KAgSnCl6 (P312)

This crystal was derived from CsAgSnCl6 (P312) by replacing Cs by K.

Our DFT code relaxed the cell in HSE06, with our DFT code's soft PAW datasets, plane waves to 420 eV, Gaussian smearing of 0.02 eV. That geometry also served for PBEsol+SOC (VASP). A copy was also relaxed with r2SCAN (our DFT code).

Computing times, on virtual CPUs of a shared AMD EPYC server
Method | k-points | One run
HSE06 (our DFT code) | 4×4×3 | 65 s on 2 CPUs
r2SCAN (our DFT code) | 4×4×3 | 28 s on 1 CPU
PBEsol+SOC (VASP) | 4×4×3 | not given
rSCAN (GPAW) | 4×4×3 | not given
TASK (VASP) | 4×4×3 | not given
DSH (VASP) | 3×3×2 | not given
HSE06+BSE (VASP) | 5×5×4 | not given
One run is the wall time to compute the 9-atom cell from scratch, at fixed geometry with those k-points, plus any analysis of its bands, orbitals and charges, which differs between methods. One run of DSH (VASP) leaves out the run for its permittivity. The time of a method with +BSE in its name includes its semilocal bands and screening, but not the run whose gap it borrows.

The crystal is trigonal (P312). Its primitive cell in POSCAR format:
KAgSnCl6
1.0
3.4472 5.9707 0
3.4472 -5.9707 0
0 0 -6.7753
Cl Ag Sn K
6 1 1 1
Direct
0.3845 0.0364 0.7092
0.9636 0.3482 0.7092
0.6518 0.6155 0.7092
0.9636 0.6155 0.2908
0.6518 0.0364 0.2908
0.3845 0.3482 0.2908
0.3333 0.6667 0.5
0.6667 0.3333 0.5
0 0 0

K has 6 Cl at 3.21 Å; Ag has 6 Cl at 2.78 Å; Sn has 6 Cl at 2.45 Å.

Method | Band gap (eV) | Formation energy (eV/atom) | Volume per atom (Å³) | Harmonic-mean electron mass (m_e)
HSE06 | 3.36 | −1.206 | 30.99 | n/a
r2SCAN | 2.15 | −1.311 | 29.97 | 0.969
PBEsol+SOC | 1.84 | n/a | n/a | 0.862

In HSE06 the gap is indirect. TASK in the program VASP disagrees on the harmonic-mean electron mass, giving 2.333 m_e. The hybrid DSH in the program VASP disagrees on the band gap, giving 5.77 eV. Excitons were added by the Bethe-Salpeter equation (HSE06+BSE, in VASP), on r2SCAN bands moved rigidly to the gap of HSE06. In tests, such excitons' binding energies lay 10 to 90% above those of published calculations. The ions are held still. In a polar crystal their screening weakens the real binding, at times severalfold if it is well under 1 eV. In HSE06+BSE, the lowest direct exciton's binding energy is 1.45 eV. The binding energy counts from the smallest direct gap, and that exciton is dark or weak.

At 0 K, HSE06 finds no imaginary vibration at the zone centre, though PBEsol in our DFT code finds a vibration that is very soft or unstable.